Relaxed structures: ZrTiSi2

Biaxial strain was applied to ZrTiSi2 in the (010) plane. Positive strain is tensile. Indices refer to the conventional cell of the ordered crystal (Pmn21). The atoms and the rest of the lattice relaxed, so that the only stress is the imposed one.

ZrTiSi2 (Pmn21), -2% biaxial strain in the (010) plane, relaxed in PBE:
{"group": "Pmn2_1", "cell": {"a": 3.655, "b": 6.89, "c": 5.08}, "sites": [["Si", "2a", 0, 0.1919, 0.1436], ["Si", "2a", 0, 0.7231, 0.3565], ["Ti", "2a", 0, 0.0712, 0.6265], ["Zr", "2a", 0, 0.5724, 0.8733]]}

ZrTiSi2 (Pmn21), -1% biaxial strain in the (010) plane, relaxed in PBE:
{"group": "Pmn2_1", "cell": {"a": 3.692, "b": 6.827, "c": 5.132}, "sites": [["Si", "2a", 0, 0.1914, 0.1424], ["Si", "2a", 0, 0.7225, 0.3577], ["Ti", "2a", 0, 0.0728, 0.6265], ["Zr", "2a", 0, 0.574, 0.8734]]}

ZrTiSi2 (Pmn21), +1% biaxial strain in the (010) plane, relaxed in PBE:
{"group": "Pmn2_1", "cell": {"a": 3.767, "b": 6.712, "c": 5.236}, "sites": [["Si", "2a", 0, 0.1908, 0.1405], ["Si", "2a", 0, 0.7216, 0.3594], ["Ti", "2a", 0, 0.0755, 0.6268], ["Zr", "2a", 0, 0.5767, 0.8732]]}

ZrTiSi2 (Pmn21), +2% biaxial strain in the (010) plane, relaxed in PBE:
{"group": "Pmn2_1", "cell": {"a": 3.804, "b": 6.66, "c": 5.288}, "sites": [["Si", "2a", 0, 0.1905, 0.1398], ["Si", "2a", 0, 0.7213, 0.3601], ["Ti", "2a", 0, 0.0767, 0.6271], ["Zr", "2a", 0, 0.5779, 0.873]]}

ZrTiSi2 (Pmn21), +2% biaxial strain in the (010) plane, other dimensions held, relaxed in PBE:
{"group": "Pmn2_1", "cell": {"a": 3.804, "b": 6.768, "c": 5.288}, "sites": [["Si", "2a", 0, 0.1911, 0.1406], ["Si", "2a", 0, 0.7212, 0.3593], ["Ti", "2a", 0, 0.0753, 0.6271], ["Zr", "2a", 0, 0.5767, 0.873]]}
